Crystal record: BiMnNi2O6 (R3)

The starting structure is that of InSbNi2O6 (R3), with In replaced by Mn, and Sb replaced by Bi.

Method
VASP relaxed the atoms and the lattice in PBE+U, with PBE PAW potentials (O, Mn_pv, Ni_pv, Bi), a 520 eV cutoff, Gaussian smearing of 0.05 eV, U = 3.9 eV on Mn d, U = 6.2 eV on Ni d and 5×5×5 k-points along the computed cell's own vectors. r2SCAN was run once at that geometry, with no U, from the same starting spins. The spins are collinear and spin–orbit coupling is left out, so no moment has an orbital part. An atom's moment is the part within a sphere round it, so the atoms' moments needn't add up to the cell's. In a test, such moments on V to Ni lay typically 0.2 to 0.4 μB from measured ordered moments. In a test, a search of spin orders like the one below ended with antiparallel spins for three in four known antiferromagnets, and with parallel ones for seven in eight ferromagnets.

Computing times, on virtual CPUs of a shared server
Method | k-points | Work | Runs | Total CPU time
PBE+U (VASP) | 5×5×5 | 1 cell of 10 atoms, relaxed | 18 | 96 min
r2SCAN (VASP) | 5×5×5 | 1 cell of 10 atoms, fixed geometry | 1 | 14 min
A total includes any relaxation, mostly from another method's geometry, and further runs for band edges, spin states, other properties or references, whose cells and meshes can differ.

In a metal, r2SCAN tends to overstate moments. The PBE+U formation energy is against the pure elements, each relaxed by the same method but with no U on Mn or Ni. It includes the fitted corrections of Wang et al. (2021) that the Materials Project uses: −0.687 eV for each O, −1.668 eV for each Mn and −2.541 eV for each Ni. In a test on known compounds, such values lay typically 0.05 eV per atom from measured enthalpies, and over 0.18 in one case of ten. It doesn't show whether the crystal is stable against other compounds.

Results
Net spin moment of the 10-atom cell: PBE+U gives 2.02 μB, r2SCAN gives 2.02 μB
Formation energy: PBE+U gives −1.440 eV/atom
Volume: PBE+U gives 11.32 Å³ per atom

In PBE+U the state given has antiparallel spins that don't cancel, and no gap or one of under 0.1 eV. Its spins started with sizes of 5 μB on Mn and 1 μB on Ni. The crystal was first relaxed from a start with parallel spins, and two other patterns of signs were then tried at that geometry. The lower lay 25 meV per atom of Mn or Ni below the first state, so it was relaxed in its turn and is the one given. The first had parallel spins, with a net moment of 6.03 μB for this cell. An order that wasn't tried may lie lower. The relaxation kept the symmetry of the atoms and their starting spins. Any distortions of under 0.02 Å were then averaged out.

Structure
The crystal is trigonal (R3). Its 10-atom cell in JSON:
{"lattice_angstrom": [[2.6301, 1.5185, 4.7245], [-2.6301, 1.5185, 4.7245], [0.0, -3.037, 4.7245]], "species": ["O", "O", "O", "O", "O", "O", "Mn", "Ni", "Ni", "Bi"], "fractional": [[0.6356, 0.8642, 0.1938], [0.1938, 0.6356, 0.8642], [0.8642, 0.1938, 0.6356], [0.4245, 0.0774, 0.7237], [0.7237, 0.4245, 0.0774], [0.0774, 0.7237, 0.4245], [0.8058, 0.8058, 0.8058], [0.0078, 0.0078, 0.0078], [0.4982, 0.4982, 0.4982], [0.2925, 0.2925, 0.2925]]}

Spin moments in μB, in the same order of atoms:
PBE+U: −0.19 −0.19 −0.19 −0.13 −0.13 −0.13 3.13 −1.76 1.73 −0.07
r2SCAN: −0.16 −0.16 −0.16 −0.08 −0.08 −0.08 2.89 −1.64 1.51 −0.03